Zr3RhSi3Ge2 (P-62m)

This crystal was modelled from Zr3RhGa3Ge2 (P-62m) by replacing Ga by Si.

We optimised the atoms and lattice with plane-wave r2SCAN in our DFT code, keeping the symmetry. We then ran the hybrid HSE06 (our DFT code) and the hybrid HSEsol+SOC (our DFT code) on the result. For comparison we relaxed it with PBEsol (our DFT code).

Computing times, on virtual CPUs of a shared AMD EPYC server
Method | k-points | One run
r2SCAN (our DFT code) | 5×5×8 | 45 s on 1 CPU
r2SCAN (GPAW) | 5×5×8 | not given
PBEsol (our DFT code) | 5×5×8 | 31 s on 1 CPU
r2SCAN+SOC (our DFT code) | 5×5×8 | 86 s on 1 CPU
HSEsol+SOC (our DFT code) | 5×5×8 | 2.3 min on 16 CPUs
HSE06 (our DFT code) | 5×5×8 | 56 s on 4 CPUs
PBEsol+DMFT (w2dynamics) | 8×6×6 | not given
One run is the wall time to compute the 9-atom cell from scratch, at fixed geometry with those k-points, plus any analysis of its bands, orbitals and charges, which differs between methods. DMFT's k-points and times are for primitive cells, which can have fewer atoms, and one run covers its bands and all the iterations of its loop.

A machine-learned potential finds that this structure, once disturbed, distorts and gains at least 118 meV per atom. HSE06 tends to make a metal's bands too wide and its moments too large, so a GGA is often nearer to measurement. HSEsol+SOC tends to make a metal's bands too wide and its moments too large, so a GGA is often nearer to measurement. HSEsol is HSE06's screened hybrid on PBEsol in place of PBE. The density of states is a broadened average over interpolated bands, and can be 20% or more from the value at the Fermi level itself.

data_Zr3RhSi3Ge2
_symmetry_space_group_name_H-M 'P-62m'
_symmetry_Int_Tables_number 189
_cell_length_a 6.717
_cell_length_b 6.717
_cell_length_c 3.837
_cell_angle_alpha 90
_cell_angle_beta 90
_cell_angle_gamma 120
loop_
_atom_site_label
_atom_site_fract_x
_atom_site_fract_y
_atom_site_fract_z
Si1 0 0.7664 0.5
Ge1 0.3333 0.6667 0.5
Zr1 0 0.4447 0
Rh1 0 0 0

Property | Method and value
Formation energy (eV/atom) | r2SCAN gives −0.553, PBEsol gives −0.642
Volume per atom (Å³) | r2SCAN gives 16.66, PBEsol gives 16.34
Density of states at E_F (states/eV per atom) | r2SCAN gives 0.47, HSE06 gives 0.37, PBEsol gives 0.50, HSEsol+SOC gives 0.37
Highest phonon at Γ (cm⁻¹) | PBEsol gives 344

It has no band gap in r2SCAN. It has none in HSEsol+SOC or HSE06 either. With 7×7×10 k-points in place of 5×5×8, r2SCAN gives a density of states at E_F of 0.52 states/eV per atom. Dynamical mean-field theory (PBEsol+DMFT in w2dynamics; U = 4.5 eV and J = 0.67 eV on Rh d) describes the paramagnet at 600 K. Such results depend on U and J. The paramagnet is a Fermi liquid. It has a mass enhancement of 1.0 and no large unscreened d moment.

At 0 K, PBEsol finds it unstable, with imaginary vibration at the zone centre (down to 72i cm⁻¹).